Relaxed structures: In2AlAsSb2

Biaxial strain was applied to In2AlAsSb2 in the (010) plane. Positive strain is tensile. Indices refer to the conventional cell of the ordered crystal (Pm). The atoms and the rest of the lattice relaxed, so that the only stress is the imposed one.

In2AlAsSb2 (Pm), relaxed in r2SCAN+SOC (VASP):
{"group": "Pm", "cell": {"a": 7.69, "b": 4.429, "c": 10.884, "beta": 90.08}, "sites": [["Al", "1b", 0.4877, 0.5, 0.9912], ["Al", "1b", 0.8321, 0.5, 0.6693], ["As", "1a", 0.0028, 0, 0.2473], ["As", "1a", 0.3449, 0, 0.9268], ["In", "1a", 0.0112, 0, 0.0031], ["In", "1a", 0.3359, 0, 0.6819], ["In", "1a", 0.6778, 0, 0.3254], ["In", "1b", 0.1564, 0.5, 0.3301], ["Sb", "1a", 0.6768, 0, 0.5861], ["Sb", "1b", 0.1566, 0.5, 0.5898], ["Sb", "1b", 0.4964, 0.5, 0.2352], ["Sb", "1b", 0.8213, 0.5, 0.9138]]}

In2AlAsSb2 (Pm), -0.5% biaxial strain in the (010) plane, relaxed in PBE (VASP):
{"group": "Pm", "cell": {"a": 7.741, "b": 4.491, "c": 10.953, "beta": 90.08}, "sites": [["Al", "1b", 0.4882, 0.5, 0.991], ["Al", "1b", 0.8319, 0.5, 0.669], ["As", "1a", 0.0027, 0, 0.2473], ["As", "1a", 0.3458, 0, 0.9273], ["In", "1a", 0.0108, 0, 0.0026], ["In", "1a", 0.3356, 0, 0.682], ["In", "1a", 0.677, 0, 0.3255], ["In", "1b", 0.1558, 0.5, 0.3298], ["Sb", "1a", 0.6774, 0, 0.5867], ["Sb", "1b", 0.1567, 0.5, 0.59], ["Sb", "1b", 0.4967, 0.5, 0.2352], ["Sb", "1b", 0.8213, 0.5, 0.9135]]}

In2AlAsSb2 (Pm), +0.5% biaxial strain in the (010) plane, relaxed in PBE (VASP):
{"group": "Pm", "cell": {"a": 7.819, "b": 4.463, "c": 11.063, "beta": 90.08}, "sites": [["Al", "1b", 0.4889, 0.5, 0.9916], ["Al", "1b", 0.8326, 0.5, 0.6695], ["As", "1a", 0.0021, 0, 0.2469], ["As", "1a", 0.3447, 0, 0.9268], ["In", "1a", 0.0112, 0, 0.003], ["In", "1a", 0.336, 0, 0.6823], ["In", "1a", 0.6784, 0, 0.3261], ["In", "1b", 0.1572, 0.5, 0.33], ["Sb", "1a", 0.6763, 0, 0.5865], ["Sb", "1b", 0.1555, 0.5, 0.5895], ["Sb", "1b", 0.4965, 0.5, 0.2349], ["Sb", "1b", 0.8205, 0.5, 0.913]]}

In2AlAsSb2 (Pm), +1% biaxial strain in the (010) plane, relaxed in PBE (VASP):
{"group": "Pm", "cell": {"a": 7.858, "b": 4.45, "c": 11.118, "beta": 90.08}, "sites": [["Al", "1b", 0.4893, 0.5, 0.9918], ["Al", "1b", 0.8329, 0.5, 0.6697], ["As", "1a", 0.0018, 0, 0.2467], ["As", "1a", 0.3443, 0, 0.9265], ["In", "1a", 0.0115, 0, 0.0032], ["In", "1a", 0.3363, 0, 0.6824], ["In", "1a", 0.6788, 0, 0.3264], ["In", "1b", 0.1577, 0.5, 0.3301], ["Sb", "1a", 0.6759, 0, 0.5864], ["Sb", "1b", 0.155, 0.5, 0.5893], ["Sb", "1b", 0.4962, 0.5, 0.2348], ["Sb", "1b", 0.8203, 0.5, 0.9127]]}

In2AlAsSb2 (Pm), +1% biaxial strain in the (010) plane, relaxed in r2SCAN+SOC (VASP):
{"group": "Pm", "cell": {"a": 7.767, "b": 4.402, "c": 10.993, "beta": 90.09}, "sites": [["Al", "1b", 0.4885, 0.5, 0.9914], ["Al", "1b", 0.8331, 0.5, 0.6699], ["As", "1a", 0.0019, 0, 0.2469], ["As", "1a", 0.3439, 0, 0.9262], ["In", "1a", 0.0118, 0, 0.0038], ["In", "1a", 0.3364, 0, 0.6822], ["In", "1a", 0.6787, 0, 0.3262], ["In", "1b", 0.1575, 0.5, 0.3301], ["Sb", "1a", 0.6758, 0, 0.5861], ["Sb", "1b", 0.1557, 0.5, 0.5891], ["Sb", "1b", 0.496, 0.5, 0.2348], ["Sb", "1b", 0.8208, 0.5, 0.9134]]}

In2AlAsSb2 (Pm), +1% biaxial strain in the (010) plane, other dimensions held, relaxed in PBE (VASP):
{"group": "Pm", "cell": {"a": 7.858, "b": 4.477, "c": 11.118, "beta": 90.08}, "sites": [["Al", "1b", 0.4892, 0.5, 0.9917], ["Al", "1b", 0.8327, 0.5, 0.6695], ["As", "1a", 0.0019, 0, 0.2468], ["As", "1a", 0.3446, 0, 0.9266], ["In", "1a", 0.0112, 0, 0.0031], ["In", "1a", 0.3359, 0, 0.6823], ["In", "1a", 0.6784, 0, 0.3262], ["In", "1b", 0.1572, 0.5, 0.3299], ["Sb", "1a", 0.6762, 0, 0.5866], ["Sb", "1b", 0.1554, 0.5, 0.5895], ["Sb", "1b", 0.4965, 0.5, 0.2349], ["Sb", "1b", 0.8207, 0.5, 0.9128]]}
